Relaxed structures: EuZnSi

Biaxial strain was applied to EuZnSi in the (100) plane. Positive strain is tensile. Indices refer to the conventional cell of the ordered crystal (Immm). The atoms and the rest of the lattice relaxed, so that the only stress is the imposed one.

EuZnSi (Immm), -1.6% biaxial strain in the (100) plane, spin-polarized, relaxed in PBEsol (VASP):
{"group": "Immm", "cell": {"a": 4.211, "b": 7.169, "c": 7.973}, "sites": [["Eu", "4i", 0, 0, 0.2529], ["Si", "4h", 0, 0.336, 0.5], ["Zn", "4g", 0, 0.3282, 0]]}

EuZnSi (Immm), -0.8% biaxial strain in the (100) plane, spin-polarized, relaxed in PBEsol (VASP):
{"group": "Immm", "cell": {"a": 4.195, "b": 7.228, "c": 8.037}, "sites": [["Eu", "4i", 0, 0, 0.2527], ["Si", "4h", 0, 0.3365, 0.5], ["Zn", "4g", 0, 0.3285, 0]]}

EuZnSi (Immm), +0.8% biaxial strain in the (100) plane, spin-polarized, relaxed in PBEsol (VASP):
{"group": "Immm", "cell": {"a": 4.162, "b": 7.344, "c": 8.167}, "sites": [["Eu", "4i", 0, 0, 0.2522], ["Si", "4h", 0, 0.3376, 0.5], ["Zn", "4g", 0, 0.329, 0]]}

EuZnSi (Immm), +1.6% biaxial strain in the (100) plane, spin-polarized, relaxed in PBEsol (VASP):
{"group": "Immm", "cell": {"a": 4.147, "b": 7.403, "c": 8.232}, "sites": [["Eu", "4i", 0, 0, 0.2519], ["Si", "4h", 0, 0.3381, 0.5], ["Zn", "4g", 0, 0.3292, 0]]}

EuZnSi (Immm), +1.6% biaxial strain in the (100) plane, other dimensions held, spin-polarized, relaxed in PBEsol (VASP):
{"group": "Immm", "cell": {"a": 4.178, "b": 7.403, "c": 8.232}, "sites": [["Eu", "4i", 0, 0, 0.2519], ["Si", "4h", 0, 0.3379, 0.5], ["Zn", "4g", 0, 0.3289, 0]]}
